Relaxed structures: LaLuNb2O8

Biaxial strain was applied to LaLuNb2O8 in the (001) plane. Positive strain is tensile. Indices refer to the conventional cell of the ordered crystal (Cm). The atoms and the rest of the lattice relaxed, so that the only stress is the imposed one.

LaLuNb2O8 (Cm), relaxed in r2SCAN+rVV10:
{"group": "Cm", "cell": {"a": 14.799, "b": 3.887, "c": 5.5, "beta": 91.8}, "sites": [["La", "2a", 0.1725, 0, 0.992], ["Lu", "2a", 0.3079, 0.5, 0.5152], ["Nb", "2a", 0.0823, 0.5, 0.4422], ["Nb", "2a", 0.4112, 0, 0.9506], ["O", "2a", 0.0329, 0.5, 0.0883], ["O", "2a", 0.0921, 0, 0.4022], ["O", "2a", 0.172, 0.5, 0.7054], ["O", "2a", 0.2047, 0.5, 0.2353], ["O", "2a", 0.3012, 0, 0.7154], ["O", "2a", 0.3415, 0, 0.2268], ["O", "2a", 0.4044, 0.5, 0.8886], ["O", "2a", 0.4773, 0, 0.6074]]}

LaLuNb2O8 (Cm), -2% biaxial strain in the (001) plane, relaxed in r2SCAN:
{"group": "Cm", "cell": {"a": 14.63, "b": 3.813, "c": 5.623, "beta": 91.71}, "sites": [["La", "2a", 0.1718, 0, 0.9968], ["Lu", "2a", 0.3099, 0.5, 0.5183], ["Nb", "2a", 0.0816, 0.5, 0.4444], ["Nb", "2a", 0.4126, 0, 0.9538], ["O", "2a", 0.0349, 0.5, 0.0844], ["O", "2a", 0.0882, 0, 0.3883], ["O", "2a", 0.1694, 0.5, 0.7034], ["O", "2a", 0.206, 0.5, 0.2422], ["O", "2a", 0.3003, 0, 0.7195], ["O", "2a", 0.3441, 0, 0.227], ["O", "2a", 0.4054, 0.5, 0.8842], ["O", "2a", 0.4758, 0, 0.6071]]}

LaLuNb2O8 (Cm), -2% biaxial strain in the (001) plane, relaxed in PBEsol:
{"group": "Cm", "cell": {"a": 14.577, "b": 3.801, "c": 5.584, "beta": 91.57}, "sites": [["La", "2a", 0.1729, 0, 0.9977], ["Lu", "2a", 0.3094, 0.5, 0.5194], ["Nb", "2a", 0.0821, 0.5, 0.4435], ["Nb", "2a", 0.4127, 0, 0.9533], ["O", "2a", 0.0352, 0.5, 0.084], ["O", "2a", 0.0886, 0, 0.3864], ["O", "2a", 0.1699, 0.5, 0.7052], ["O", "2a", 0.2061, 0.5, 0.2409], ["O", "2a", 0.2996, 0, 0.7203], ["O", "2a", 0.3429, 0, 0.2281], ["O", "2a", 0.405, 0.5, 0.8833], ["O", "2a", 0.4756, 0, 0.6073]]}

LaLuNb2O8 (Cm), -2% biaxial strain in the (001) plane, relaxed in r2SCAN+rVV10:
{"group": "Cm", "cell": {"a": 14.503, "b": 3.81, "c": 5.607, "beta": 91.76}, "sites": [["La", "2a", 0.1706, 0, 0.9963], ["Lu", "2a", 0.3121, 0.5, 0.5174], ["Nb", "2a", 0.082, 0.5, 0.4447], ["Nb", "2a", 0.4123, 0, 0.9538], ["O", "2a", 0.0361, 0.5, 0.0819], ["O", "2a", 0.0869, 0, 0.3886], ["O", "2a", 0.1697, 0.5, 0.7046], ["O", "2a", 0.2065, 0.5, 0.2434], ["O", "2a", 0.2998, 0, 0.72], ["O", "2a", 0.3438, 0, 0.2287], ["O", "2a", 0.4061, 0.5, 0.8852], ["O", "2a", 0.4742, 0, 0.6049]]}

LaLuNb2O8 (Cm), -1% biaxial strain in the (001) plane, relaxed in r2SCAN:
{"group": "Cm", "cell": {"a": 14.779, "b": 3.852, "c": 5.569, "beta": 91.76}, "sites": [["La", "2a", 0.1728, 0, 0.9947], ["Lu", "2a", 0.3079, 0.5, 0.5172], ["Nb", "2a", 0.0817, 0.5, 0.443], ["Nb", "2a", 0.412, 0, 0.9522], ["O", "2a", 0.0331, 0.5, 0.088], ["O", "2a", 0.0908, 0, 0.3948], ["O", "2a", 0.1706, 0.5, 0.7039], ["O", "2a", 0.2052, 0.5, 0.238], ["O", "2a", 0.301, 0, 0.7171], ["O", "2a", 0.3428, 0, 0.226], ["O", "2a", 0.4046, 0.5, 0.8858], ["O", "2a", 0.4775, 0, 0.6086]]}

LaLuNb2O8 (Cm), -1% biaxial strain in the (001) plane, relaxed in PBEsol:
{"group": "Cm", "cell": {"a": 14.726, "b": 3.84, "c": 5.532, "beta": 91.63}, "sites": [["La", "2a", 0.1743, 0, 0.9963], ["Lu", "2a", 0.3075, 0.5, 0.5183], ["Nb", "2a", 0.0822, 0.5, 0.4425], ["Nb", "2a", 0.4121, 0, 0.9513], ["O", "2a", 0.0333, 0.5, 0.0878], ["O", "2a", 0.0913, 0, 0.3932], ["O", "2a", 0.1709, 0.5, 0.7061], ["O", "2a", 0.2052, 0.5, 0.2373], ["O", "2a", 0.3003, 0, 0.7173], ["O", "2a", 0.3415, 0, 0.2262], ["O", "2a", 0.4042, 0.5, 0.8848], ["O", "2a", 0.4771, 0, 0.6084]]}

LaLuNb2O8 (Cm), -1% biaxial strain in the (001) plane, relaxed in r2SCAN+rVV10:
{"group": "Cm", "cell": {"a": 14.651, "b": 3.849, "c": 5.551, "beta": 91.76}, "sites": [["La", "2a", 0.1713, 0, 0.9938], ["Lu", "2a", 0.3097, 0.5, 0.5161], ["Nb", "2a", 0.082, 0.5, 0.443], ["Nb", "2a", 0.4116, 0, 0.9523], ["O", "2a", 0.0345, 0.5, 0.0854], ["O", "2a", 0.09, 0, 0.3958], ["O", "2a", 0.1709, 0.5, 0.7046], ["O", "2a", 0.2056, 0.5, 0.2385], ["O", "2a", 0.3005, 0, 0.718], ["O", "2a", 0.3426, 0, 0.2283], ["O", "2a", 0.4052, 0.5, 0.8874], ["O", "2a", 0.4759, 0, 0.6064]]}

LaLuNb2O8 (Cm), +1% biaxial strain in the (001) plane, relaxed in r2SCAN:
{"group": "Cm", "cell": {"a": 15.078, "b": 3.929, "c": 5.481, "beta": 91.97}, "sites": [["La", "2a", 0.1761, 0, 0.9927], ["Lu", "2a", 0.3048, 0.5, 0.5169], ["Nb", "2a", 0.0823, 0.5, 0.4421], ["Nb", "2a", 0.4113, 0, 0.9484], ["O", "2a", 0.0296, 0.5, 0.0945], ["O", "2a", 0.0939, 0, 0.405], ["O", "2a", 0.1726, 0.5, 0.7065], ["O", "2a", 0.2033, 0.5, 0.2338], ["O", "2a", 0.3023, 0, 0.7112], ["O", "2a", 0.3405, 0, 0.2209], ["O", "2a", 0.4031, 0.5, 0.8863], ["O", "2a", 0.4805, 0, 0.6112]]}

LaLuNb2O8 (Cm), +1% biaxial strain in the (001) plane, relaxed in PBEsol:
{"group": "Cm", "cell": {"a": 15.023, "b": 3.918, "c": 5.446, "beta": 91.84}, "sites": [["La", "2a", 0.1782, 0, 0.9945], ["Lu", "2a", 0.3045, 0.5, 0.5178], ["Nb", "2a", 0.0829, 0.5, 0.4417], ["Nb", "2a", 0.4115, 0, 0.9471], ["O", "2a", 0.0292, 0.5, 0.095], ["O", "2a", 0.0944, 0, 0.4032], ["O", "2a", 0.173, 0.5, 0.7089], ["O", "2a", 0.2032, 0.5, 0.2333], ["O", "2a", 0.3016, 0, 0.7107], ["O", "2a", 0.3388, 0, 0.2203], ["O", "2a", 0.4025, 0.5, 0.8855], ["O", "2a", 0.4802, 0, 0.6114]]}

LaLuNb2O8 (Cm), +1% biaxial strain in the (001) plane, relaxed in r2SCAN+rVV10:
{"group": "Cm", "cell": {"a": 14.947, "b": 3.926, "c": 5.455, "beta": 91.9}, "sites": [["La", "2a", 0.174, 0, 0.9909], ["Lu", "2a", 0.3064, 0.5, 0.515], ["Nb", "2a", 0.0825, 0.5, 0.4419], ["Nb", "2a", 0.411, 0, 0.9489], ["O", "2a", 0.0314, 0.5, 0.0909], ["O", "2a", 0.0935, 0, 0.4073], ["O", "2a", 0.1729, 0.5, 0.7067], ["O", "2a", 0.2038, 0.5, 0.2333], ["O", "2a", 0.3018, 0, 0.7127], ["O", "2a", 0.3404, 0, 0.2245], ["O", "2a", 0.4036, 0.5, 0.889], ["O", "2a", 0.4787, 0, 0.6082]]}

LaLuNb2O8 (Cm), +2% biaxial strain in the (001) plane, relaxed in r2SCAN:
{"group": "Cm", "cell": {"a": 15.227, "b": 3.968, "c": 5.445, "beta": 92.15}, "sites": [["La", "2a", 0.178, 0, 0.9924], ["Lu", "2a", 0.3035, 0.5, 0.5177], ["Nb", "2a", 0.0826, 0.5, 0.4423], ["Nb", "2a", 0.4111, 0, 0.9464], ["O", "2a", 0.0276, 0.5, 0.0979], ["O", "2a", 0.0949, 0, 0.4084], ["O", "2a", 0.1734, 0.5, 0.7081], ["O", "2a", 0.2024, 0.5, 0.2328], ["O", "2a", 0.3027, 0, 0.7079], ["O", "2a", 0.3394, 0, 0.2174], ["O", "2a", 0.4022, 0.5, 0.8851], ["O", "2a", 0.4821, 0, 0.6129]]}

LaLuNb2O8 (Cm), +2% biaxial strain in the (001) plane, relaxed in PBEsol:
{"group": "Cm", "cell": {"a": 15.172, "b": 3.957, "c": 5.412, "beta": 92.01}, "sites": [["La", "2a", 0.1804, 0, 0.9943], ["Lu", "2a", 0.3032, 0.5, 0.5183], ["Nb", "2a", 0.0833, 0.5, 0.4419], ["Nb", "2a", 0.4112, 0, 0.9448], ["O", "2a", 0.027, 0.5, 0.0991], ["O", "2a", 0.0954, 0, 0.4066], ["O", "2a", 0.1739, 0.5, 0.7105], ["O", "2a", 0.2023, 0.5, 0.2323], ["O", "2a", 0.3021, 0, 0.707], ["O", "2a", 0.3376, 0, 0.2166], ["O", "2a", 0.4017, 0.5, 0.8843], ["O", "2a", 0.4819, 0, 0.6137]]}

LaLuNb2O8 (Cm), +2% biaxial strain in the (001) plane, relaxed in r2SCAN+rVV10:
{"group": "Cm", "cell": {"a": 15.095, "b": 3.965, "c": 5.415, "beta": 92.03}, "sites": [["La", "2a", 0.1758, 0, 0.9904], ["Lu", "2a", 0.3051, 0.5, 0.5155], ["Nb", "2a", 0.0828, 0.5, 0.442], ["Nb", "2a", 0.4108, 0, 0.9471], ["O", "2a", 0.0297, 0.5, 0.0936], ["O", "2a", 0.0946, 0, 0.4113], ["O", "2a", 0.1737, 0.5, 0.7083], ["O", "2a", 0.2029, 0.5, 0.2321], ["O", "2a", 0.3023, 0, 0.7097], ["O", "2a", 0.3394, 0, 0.2217], ["O", "2a", 0.4028, 0.5, 0.8885], ["O", "2a", 0.4801, 0, 0.6093]]}

LaLuNb2O8 (Cm), +2% biaxial strain in the (001) plane, other dimensions held, relaxed in r2SCAN:
{"group": "Cm", "cell": {"a": 15.227, "b": 3.968, "c": 5.522, "beta": 91.88}, "sites": [["La", "2a", 0.1792, 0, 0.9956], ["Lu", "2a", 0.3027, 0.5, 0.5209], ["Nb", "2a", 0.0826, 0.5, 0.4421], ["Nb", "2a", 0.4116, 0, 0.9462], ["O", "2a", 0.0266, 0.5, 0.1007], ["O", "2a", 0.0945, 0, 0.4036], ["O", "2a", 0.1726, 0.5, 0.7066], ["O", "2a", 0.2026, 0.5, 0.2346], ["O", "2a", 0.3029, 0, 0.7079], ["O", "2a", 0.3394, 0, 0.213], ["O", "2a", 0.4021, 0.5, 0.8827], ["O", "2a", 0.4831, 0, 0.6154]]}

LaLuNb2O8 (Cm), +2% biaxial strain in the (001) plane, other dimensions held, relaxed in PBEsol:
{"group": "Cm", "cell": {"a": 15.172, "b": 3.957, "c": 5.486, "beta": 91.75}, "sites": [["La", "2a", 0.1816, 0, 0.9972], ["Lu", "2a", 0.3023, 0.5, 0.5213], ["Nb", "2a", 0.0834, 0.5, 0.4416], ["Nb", "2a", 0.4117, 0, 0.9444], ["O", "2a", 0.0258, 0.5, 0.1026], ["O", "2a", 0.0952, 0, 0.402], ["O", "2a", 0.1732, 0.5, 0.7092], ["O", "2a", 0.2025, 0.5, 0.2339], ["O", "2a", 0.3022, 0, 0.7069], ["O", "2a", 0.3375, 0, 0.2121], ["O", "2a", 0.4015, 0.5, 0.8816], ["O", "2a", 0.4831, 0, 0.6167]]}

LaLuNb2O8 (Cm), +2% biaxial strain in the (001) plane, other dimensions held, relaxed in r2SCAN+rVV10:
{"group": "Cm", "cell": {"a": 15.095, "b": 3.965, "c": 5.501, "beta": 91.84}, "sites": [["La", "2a", 0.177, 0, 0.994], ["Lu", "2a", 0.3042, 0.5, 0.5192], ["Nb", "2a", 0.0828, 0.5, 0.4417], ["Nb", "2a", 0.4113, 0, 0.9468], ["O", "2a", 0.0288, 0.5, 0.0966], ["O", "2a", 0.0942, 0, 0.4055], ["O", "2a", 0.1727, 0.5, 0.7069], ["O", "2a", 0.2032, 0.5, 0.2342], ["O", "2a", 0.3024, 0, 0.7096], ["O", "2a", 0.3396, 0, 0.2171], ["O", "2a", 0.4026, 0.5, 0.8855], ["O", "2a", 0.4812, 0, 0.6122]]}
